Relaxed structures: RuO3

In RuO3, one O atom in 18 was replaced by P, S or Cl. All runs used one cell of 24 atoms, in which the atoms and the lattice relaxed.

RuO3 (P6322), relaxed in r2SCAN:
{"group": "P6_322", "cell": {"a": 4.722, "c": 4.34}, "sites": [["O", "6g", 0, 0.3502, 0.5], ["Ru", "2d", "1/3", "2/3", 0.75]]}

RuO3 (P6322), relaxed in PBEsol:
{"group": "P6_322", "cell": {"a": 4.714, "c": 4.324}, "sites": [["O", "6g", 0, 0.3493, 0.5], ["Ru", "2d", "1/3", "2/3", 0.75]]}

P substituting for O in RuO3 (P6322), 1 in 18, relaxed in r2SCAN:
24
Lattice="-2.2187 -4.225 4.4211 4.7638 -0.2364 4.3746 -2.4949 4.2289 4.2738" pbc="T T T"
O -0.744 1.355 4.25
O -0.343 -1.078 4.493
P 0.402 0.298 4.634
Ru -0.058 2.988 5.361
Ru -2.393 -1.409 5.496
Ru 2.72 -1.899 5.636
O 0.711 0.954 6.086
O 3.212 -0.291 6.345
O -1.406 -2.66 6.441
O -1.499 2.624 6.459
O 1.123 -1.661 6.575
O -1.656 -0.055 6.588
Ru 2.347 1.011 7.455
Ru -2.222 1.332 7.622
Ru 0.051 -2.85 7.656
O 1.784 -0.346 8.636
O -0.784 -1.443 8.721
O -0.697 1.292 8.698
O 1.585 2.264 8.652
O 1.523 -2.92 8.781
O -3.047 0.091 8.805
O 0.848 -1.779 10.914
O -1.65 -0.105 11.047
O 0.869 1.146 11.088

P substituting for O in RuO3 (P6322), 1 in 18, relaxed in PBEsol:
24
Lattice="-2.2296 -4.1967 4.3953 4.7434 -0.2097 4.3511 -2.4774 4.2049 4.2679" pbc="T T T"
O -0.742 1.347 4.244
O -0.386 -1.092 4.47
P 0.414 0.278 4.625
Ru -0.052 2.952 5.352
Ru -2.378 -1.392 5.466
Ru 2.687 -1.844 5.585
O 0.701 0.989 6.093
O 3.182 -0.242 6.307
O -1.409 -2.658 6.415
O -1.502 2.631 6.452
O 1.091 -1.609 6.557
O -1.645 -0.052 6.567
Ru 2.335 1.046 7.417
Ru 0.057 -2.82 7.611
Ru -2.233 1.333 7.599
O 1.767 -0.305 8.592
O 1.566 2.301 8.598
O 1.537 -2.882 8.733
O -0.781 -1.442 8.681
O -0.716 1.298 8.674
O -3.051 0.087 8.769
O 0.835 -1.729 10.853
O -1.644 -0.088 10.993
O 0.861 1.173 11.036

S substituting for O in RuO3 (P6322), 1 in 18, relaxed in r2SCAN:
24
Lattice="-2.3105 -4.321 4.4536 4.7958 -0.1383 4.4197 -2.3513 4.1167 4.2386" pbc="T T T"
O -0.789 1.44 4.307
O -0.756 -1.597 4.398
S 1.247 0.087 4.775
Ru -0.023 2.861 5.305
Ru -2.33 -1.523 5.435
Ru 2.531 -1.711 5.635
O 1.021 1.001 6.066
O -1.448 -2.81 6.549
O -1.571 -0.187 6.549
O 3.289 -0.28 6.6
O -1.389 2.552 6.579
O 1.025 -1.616 6.72
Ru 2.545 1.126 7.614
Ru -2.244 1.187 7.597
Ru 0.036 -2.89 7.686
O 1.544 2.358 8.572
O -0.802 -1.525 8.739
O -3.099 -0.166 8.736
O 1.574 -2.924 8.804
O 1.838 -0.256 8.752
O -0.78 1.23 8.762
O -1.637 -0.228 10.947
O 1.064 1.094 10.888
O 0.962 -1.849 10.997

S substituting for O in RuO3 (P6322), 1 in 18, relaxed in PBEsol:
24
Lattice="-2.3176 -4.2947 4.4249 4.7778 -0.124 4.3873 -2.3491 4.1034 4.2277" pbc="T T T"
O -0.789 1.432 4.287
O -0.759 -1.569 4.369
S 1.209 0.09 4.731
Ru -0.019 2.835 5.296
Ru -2.33 -1.507 5.414
Ru 2.511 -1.681 5.587
O 0.999 1.023 6.045
O -1.457 -2.797 6.503
O -1.573 -0.178 6.518
O 3.268 -0.248 6.544
O -1.397 2.553 6.559
O 1.009 -1.586 6.677
Ru 0.03 -2.866 7.644
Ru 2.518 1.142 7.559
Ru -2.258 1.19 7.572
O 1.526 2.38 8.525
O -0.81 -1.51 8.683
O 1.813 -0.23 8.689
O -3.099 -0.144 8.702
O -0.79 1.231 8.724
O 1.561 -2.9 8.753
O 1.042 1.107 10.825
O 0.939 -1.804 10.928
O -1.644 -0.22 10.904

Cl substituting for O in RuO3 (P6322), 1 in 18, relaxed in r2SCAN:
24
Lattice="-2.3695 -4.2813 4.437 4.737 -0.0634 4.3763 -2.3645 4.1461 4.3122" pbc="T T T"
O -0.831 1.482 4.336
O -0.844 -1.62 4.382
Cl 1.223 -0.077 4.38
Ru -2.385 -1.458 5.451
Ru -0.016 2.764 5.455
Ru 2.484 -1.622 5.587
O -1.522 -2.738 6.523
O 3.119 -0.129 6.538
O 0.861 1.448 6.521
O 0.908 -1.534 6.62
O -1.634 -0.12 6.555
O -1.515 2.563 6.566
Ru 0.011 -2.784 7.615
Ru 2.402 1.286 7.592
Ru -2.318 1.208 7.686
O 1.717 -0.121 8.713
O 1.561 2.55 8.74
O 1.498 -2.814 8.758
O -0.844 -1.56 8.761
O -3.061 -0.138 8.776
O -0.791 1.278 8.78
O 0.876 1.221 10.944
O 0.841 -1.666 10.953
O -1.701 -0.101 10.962

Cl substituting for O in RuO3 (P6322), 1 in 18, relaxed in PBEsol:
24
Lattice="-2.3634 -4.2655 4.414 4.7267 -0.0625 4.3553 -2.3613 4.1371 4.2943" pbc="T T T"
O -0.822 1.472 4.319
O -0.834 -1.6 4.361
Cl 1.21 -0.075 4.359
Ru -2.376 -1.452 5.428
Ru -0.011 2.759 5.429
Ru 2.468 -1.606 5.555
O -1.519 -2.738 6.491
O -1.625 -0.118 6.525
O 3.111 -0.12 6.505
O 0.857 1.434 6.483
O -1.512 2.568 6.544
O 0.903 -1.52 6.591
Ru 0.01 -2.781 7.583
Ru -2.318 1.214 7.646
Ru 2.394 1.285 7.56
O 1.499 -2.806 8.719
O -0.841 -1.547 8.719
O -3.062 -0.131 8.734
O 1.709 -0.117 8.671
O -0.792 1.28 8.741
O 1.556 2.549 8.694
O 0.839 -1.649 10.903
O -1.692 -0.1 10.91
O 0.876 1.223 10.891
